Relaxed structures: GaN

Films of GaN with (110) faces were cut to different thicknesses. Each has the bulk's composition, and bare surfaces. The in-plane lattice was held at the bulk's, and all atoms relaxed.

The (110) surface of GaN (F-43m), 4.8 Å film, relaxed in PBE (VASP):
6
Lattice="4.5493 0 0 0 3.2168 0 0 0 16.216" pbc="T T F"
N 1.209 0 6.451
Ga 2.124 1.608 6.661
Ga 0.064 0 8.108
N 3.506 1.608 8.108
Ga 2.124 1.608 9.555
N 1.209 0 9.765

The (110) surface of GaN (F-43m), 9.6 Å film, relaxed in PBE (VASP):
12
Lattice="4.5493 0 0 0 3.2168 0 0 0 21.0401" pbc="T T F"
N 1.181 0 6.466
Ga 2.087 1.608 6.707
Ga 0.026 0 8.053
N 3.462 1.608 8.093
N 1.171 0 9.709
Ga 2.31 1.608 9.736
Ga 0.035 0 11.305
N 3.445 1.608 11.331
N 1.187 0 12.948
Ga 2.3 1.608 12.987
Ga 4.361 0 14.333
N 3.455 1.608 14.574
